Magnetic moments of Cs2Ni2O3 (P21/c)

The starting structure is that of Rb2Cd2O3 (P21/c), with Cd replaced by Ni, and Rb replaced by Cs.

VASP relaxed the atoms and the lattice in PBE+U, with PBE PAW potentials (O, Ni_pv, Cs_sv), a 520 eV cutoff, Gaussian smearing of 0.05 eV, U = 6.2 eV on Ni d and 5×3×3 k-points along the computed cell's own vectors. r2SCAN was run once at that geometry, with no U, from the same starting spins. The spins are collinear and spin–orbit coupling is left out, so no moment has an orbital part. An atom's moment is the part within a sphere round it, so the atoms' moments needn't add up to the cell's. In a test, such moments on V to Ni lay typically 0.2 to 0.4 μB from measured ordered moments. In a test, a search of spin orders like the one below ended with antiparallel spins for three in four known antiferromagnets, and with parallel ones for seven in eight ferromagnets.

Computing times, on virtual CPUs of a shared Intel Xeon server
Method | k-points | Work | Runs | Total CPU time
PBE+U (VASP) | 5×3×3 | 1 cell of 14 atoms, relaxed | 15 | 23 h
r2SCAN (VASP) | 5×3×3 | 1 cell of 14 atoms, fixed geometry | 1 | 64 min
A total includes any relaxation, mostly from another method's geometry, and further runs for band edges, spin states, other properties or references, whose cells and meshes can differ.

The atoms moved far, or the cell changed much in shape, as it relaxed. So its bonds may not be those of the starting structure. The PBE+U formation energy is against the pure elements, each relaxed by the same method but with no U on Ni. It includes the fitted corrections of Wang et al. (2021) that the Materials Project uses: −0.687 eV for each O and −2.541 eV for each Ni. In a test on known compounds, such values lay typically 0.05 eV per atom from measured enthalpies, and over 0.18 in one case of ten. It doesn't show whether the crystal is stable against other compounds.

Net spin moment of the 14-atom cell: PBE+U gives 0.00 μB, r2SCAN gives 0.00 μB
Formation energy: PBE+U gives −1.050 eV/atom
Volume: PBE+U gives 26.83 Å³ per atom

In PBE+U the state given has antiparallel spins that cancel, and a gap at the computed k-points. Its spins started with sizes of 3 μB on Ni. The crystal was first relaxed from a start with parallel spins, and two other patterns of signs were then tried at that geometry. The lower lay 228 meV per atom of Ni below the first state, so it was relaxed in its turn and is the one given. The first had parallel spins, with a net moment of 8.00 μB for this cell. An order that wasn't tried may lie lower. The relaxation kept the symmetry of the atoms and their starting spins. Any distortions of under 0.02 Å were then averaged out.

The crystal is monoclinic (P21/c). Its 14-atom cell in extended XYZ format, in Å:
14
Lattice="5.9599 0 -0.6808 0 9.2494 0 -3.3978 0 7.2015" pbc="T T T"
O 0.956 4.189 1.93
O 1.607 5.061 4.591
O 3.305 8.813 0.99
O -0.743 0.436 5.531
O 0 0 0
O -1.699 4.625 3.601
Ni 1.808 9.173 -0.036
Ni 0.754 0.077 6.557
Ni 2.453 4.548 2.956
Ni 0.109 4.702 3.565
Cs 4.745 6.106 0.091
Cs -2.183 3.143 6.43
Cs -0.484 1.482 2.829
Cs 3.046 7.768 3.691

Spin moments in μB, in the same order of atoms:
PBE+U: 0.04 −0.04 −0.04 0.04 0.00 0.00 1.56 −1.56 −1.56 1.56 0.00 0.00 0.00 0.00
r2SCAN: −0.01 0.01 0.01 −0.01 0.00 0.00 1.29 −1.29 −1.29 1.29 0.00 0.00 0.00 0.00